Relaxed structures: Ca2MgTe3

In Ca2MgTe3, every Mg atom was replaced by Zn or Cd. Each began in the structure of Ca2MgTe3, and the atoms and the lattice relaxed within its symmetry.

Ca2MgTe3 (Immm), relaxed in PBEsol (VASP):
{"group": "Immm", "cell": {"a": 4.35, "b": 6.218, "c": 13.079}, "sites": [["Ca", "4i", 0, 0, 0.3313], ["Mg", "2a", 0, 0, 0], ["Te", "2d", 0, 0.5, 0], ["Te", "4j", 0, 0.5, 0.3444]]}

Ca2MgTe3 (Immm), relaxed in WC (GPAW):
{"group": "Immm", "cell": {"a": 4.353, "b": 6.22, "c": 13.087}, "sites": [["Ca", "4i", 0, 0, 0.3314], ["Mg", "2a", 0, 0, 0], ["Te", "2d", 0, 0.5, 0], ["Te", "4j", 0, 0.5, 0.3443]]}

Ca2ZnTe3 (Immm), unstable to distortion according to a learned potential, relaxed in r2SCAN (VASP):
{"group": "Immm", "cell": {"a": 4.324, "b": 6.304, "c": 13.113}, "sites": [["Ca", "4i", 0, 0, 0.3313], ["Te", "2d", 0, 0.5, 0], ["Te", "4j", 0, 0.5, 0.3507], ["Zn", "2a", 0, 0, 0]]}

Ca2CdTe3 (Immm), relaxed in WC (GPAW):
{"group": "Immm", "cell": {"a": 4.395, "b": 6.242, "c": 13.136}, "sites": [["Ca", "4i", 0, 0, 0.3326], ["Cd", "2a", 0, 0, 0], ["Te", "2d", 0, 0.5, 0], ["Te", "4j", 0, 0.5, 0.3424]]}

Ca2CdTe3 (Immm), relaxed in r2SCAN (VASP):
{"group": "Immm", "cell": {"a": 4.453, "b": 6.33, "c": 13.319}, "sites": [["Ca", "4i", 0, 0, 0.3331], ["Cd", "2a", 0, 0, 0], ["Te", "2d", 0, 0.5, 0], ["Te", "4j", 0, 0.5, 0.3413]]}

Ca2CdTe3 (Immm), relaxed in LDA (SIESTA):
{"group": "Immm", "cell": {"a": 4.335, "b": 6.146, "c": 12.952}, "sites": [["Ca", "4i", 0, 0, 0.3318], ["Cd", "2a", 0, 0, 0], ["Te", "2d", 0, 0.5, 0], ["Te", "4j", 0, 0.5, 0.3421]]}

Ca2CdTe3 (Immm), held on the lattice of Ca2MgTe3, relaxed in PBEsol (VASP):
{"group": "Immm", "cell": {"a": 4.35, "b": 6.218, "c": 13.079}, "sites": [["Ca", "4i", 0, 0, 0.3325], ["Cd", "2a", 0, 0, 0], ["Te", "2d", 0, 0.5, 0], ["Te", "4j", 0, 0.5, 0.3417]]}

Ca2CdTe3 (Immm), held on the lattice of Ca2MgTe3, relaxed in r2SCAN (VASP):
{"group": "Immm", "cell": {"a": 4.396, "b": 6.3, "c": 13.232}, "sites": [["Ca", "4i", 0, 0, 0.3329], ["Cd", "2a", 0, 0, 0], ["Te", "2d", 0, 0.5, 0], ["Te", "4j", 0, 0.5, 0.3412]]}
